Relaxed structures: Bi2Se3

Films of Bi2Se3 were cut with (001) or (100) faces. Each has the bulk's composition, and bare surfaces. The in-plane lattice was held at the bulk's, and all atoms relaxed.

The (001) surface of Bi2Se3 (Pnma), 11.4 Å film, relaxed in PBEsol:
20
Lattice="11.7165 0 0 0 4.1065 0 0 0 23.2389" pbc="T T F"
Se 3.174 3.08 6.329
Se 6.468 1.027 7.134
Bi 0.246 3.08 7.256
Se 10.265 1.027 8.048
Bi 3.945 1.027 8.077
Bi 7.584 3.08 8.891
Se 1.556 3.08 9.596
Se 5.161 3.08 10.19
Se 8.365 1.027 10.87
Bi 0.101 1.027 11.058
Bi 5.959 1.027 12.18
Se 2.507 1.027 12.369
Se 11.02 3.08 13.049
Se 7.414 3.08 13.643
Bi 1.726 3.08 14.348
Se 4.407 1.027 15.19
Bi 9.804 1.027 15.162
Bi 6.104 3.08 15.983
Se 0.61 1.027 16.105
Se 9.032 3.08 16.91
